ZrWPBr (Pmm2)

This crystal was modelled from ZrMoPI (Pmm2; itself made from TaS by substitution) by replacing I by Br, then replacing Mo by W.

How was it computed?
The geometry is from PBE (VASP, 450 eV cutoff) under symmetry constraints. Values from the machine-learned potential PET-OMAD-S follow a separate relaxation.

Computing times, on virtual CPUs of a shared server
Method | k-points | One run
PBE (VASP) | 11×10×6 | 4.3 min on 1 CPU
r2SCAN (VASP) | 11×10×6 | 9.8 min on 2 CPUs
PET-OMAD-S | n/a | under 1 s on 1 CPU
One run is the wall time to compute the 4-atom cell from scratch, at fixed geometry with those k-points, plus any analysis of its bands, orbitals and charges, which differs between methods.

The cell's proportions changed by 26% as it relaxed. The density of states is a broadened average over interpolated bands, and can be 20% or more from the value at the Fermi level itself. The formation energy's elemental references include the Br2 molecule and orthorhombic P. The Fermi velocity is from interpolated bands, which at times puts it 10 to 20% too low.

Where are the atoms?
{"space_group": "Pmm2 (No. 25)", "abc_angstrom": [3.386, 3.529, 8.315], "angles": [90, 90, 90], "sites": [["P", "1d", 0.5, 0.5, 0.5152], ["Zr", "1c", 0.5, 0, 0.742], ["W", "1a", 0, 0, 0.4733], ["Br", "1b", 0, 0.5, 0.9362]]}

What does the calculation predict?
Property | PBE | PET-OMAD-S
Formation energy (eV/atom) | −0.409 | −0.439
Volume per atom (Å³) | 24.84 | 23.87
Density of states at E_F (states/eV per atom) | 0.33 | n/a
Mean Fermi velocity (10⁵ m/s) | 4.9 | n/a

It has no band gap in PBE, and the states at the Fermi level are mainly W d and Zr d.

What is known of its stability?
At 0 K, PET-OMAD-S finds it unstable, with imaginary vibration at the zone centre (down to 37i cm⁻¹).